Orthorhombic SrSn4Se4S from first principles

This crystal was modelled from SrPb4Se5 (Immm) by replacing 20% of the Se by S in an ordered pattern, then replacing Pb by Sn.

Method
HSE06: hybrid DFT (VASP), gave the structure
r2SCAN: meta-GGA DFT (VASP), relaxed for itself
PET-OMat-S: machine-learned potential, relaxed for itself
PBEsol: plane-wave DFT (GPAW), relaxed for itself

Computing times, on virtual CPUs of a shared AMD EPYC server
Method | k-points | One run
HSE06 (VASP) | 3×3×3 | not given
PBEsol (GPAW) | 6×6×6 | 6.9 min on 8 CPUs
r2SCAN (VASP) | 6×6×6 | not given
PET-OMat-S | n/a | under 1 s on 1 CPU
One run is the wall time to compute the 10-atom cell from scratch, at fixed geometry with those k-points, plus any analysis of its bands, orbitals and charges, which differs between methods. Semilocal runs correct the energies, forces and stresses of HSE06 (VASP) for a coarse k-mesh, and a single run's time leaves them out.

The formation energy's elemental references include the S8 molecule. The HSE06 k-mesh is coarse, which can put its gap about 0.1 eV off.

Structure
The crystal is orthorhombic (Immm). Its primitive cell in fractional coordinates:
a, b, c = 4.273, 6.015, 11.308 Å; α, β, γ = 105.42°, 100.89°, 90°
S 0 0.5 0
Se 0.3964 0.8964 0.7929
Se 0.6036 0.1036 0.2071
Se 0.1969 0.6969 0.3939
Se 0.8031 0.3031 0.6061
Sr 0 0 0
Sn 0.7972 0.7972 0.5943
Sn 0.2028 0.2028 0.4057
Sn 0.597 0.597 0.1941
Sn 0.403 0.403 0.8059

Sr has 2 S at 3.01 and 4 Se at 3.08 Å.

Properties
Property | Method and value
Band gap (eV) | HSE06 gives 0.42, r2SCAN gives 0.29, PBEsol gives 0.00
Formation energy (eV/atom) | HSE06 gives −0.747, r2SCAN gives −0.787, PET-OMat-S gives −0.751, PBEsol gives −0.756
Volume per atom (Å³) | HSE06 gives 27.47, r2SCAN gives 27.58, PET-OMat-S gives 28.04, PBEsol gives 26.55

Stability
At 0 K, PET-OMat-S finds it unstable, with imaginary vibration at the zone centre (down to 47i cm⁻¹).